Trigonal W6Cr7 from first principles

The starting structure is that of Fe7Mo6 (R-3m), with Fe replaced by Cr and Mo replaced by W.

The geometry is from PBE (420 eV cutoff) under symmetry constraints. Single-point runs followed with r2SCAN. Values from the machine-learned potential PET-OMat-S follow a separate relaxation.

Computing times, on virtual CPUs of a shared Intel Xeon (Granite Rapids) server
Method | k-points | One run
PBE | 7×7×7 | 66 s on 2 CPUs
r2SCAN | 7×7×7 | 81 s on 1 CPU
PET-OMat-S | n/a | under 1 s on 1 CPU
One run is the wall time to compute the 13-atom cell from scratch, at fixed geometry with those k-points, plus any analysis of its bands, orbitals and charges, which differs between methods.

The density of states is a broadened average over interpolated bands, and can be 20% or more from the value at the Fermi level itself. The properties listed below are for a state with no moment on Cr.

Property | Method and value
Formation energy (eV/atom) | PBE gives 0.061, PET-OMat-S gives 0.069
Volume per atom (Å³) | PBE gives 13.75, PET-OMat-S gives 13.77
Bulk modulus (GPa) | PBE gives 283, PET-OMat-S gives 246
Density of states within 0.4 eV of E_F (states/eV per atom) | PBE gives 1.06, r2SCAN gives 0.97
Shear modulus (GPa) | PBE gives 102, PET-OMat-S gives 71
Debye temperature from elasticity (K) | PBE gives 381, PET-OMat-S gives 321
Highest phonon at Γ (cm⁻¹) | PBE gives 392, PET-OMat-S gives 358

It has no band gap in PBE, and the states at the Fermi level are mainly Cr d and W d.

At 0 K, PBE finds no imaginary vibration at the zone centre. In PBE it is unstable against its elements.

data_W6Cr7
_symmetry_space_group_name_H-M 'R-3m'
_symmetry_Int_Tables_number 166
_cell_length_a 4.821
_cell_length_b 4.821
_cell_length_c 26.642
_cell_angle_alpha 90
_cell_angle_beta 90
_cell_angle_gamma 120
loop_
_atom_site_label
_atom_site_fract_x
_atom_site_fract_y
_atom_site_fract_z
Cr1 0.3358 0.1679 0.0752
Cr2 0 0 0
W1 0 0 0.3501
W2 0 0 0.1677
W3 0 0 0.4521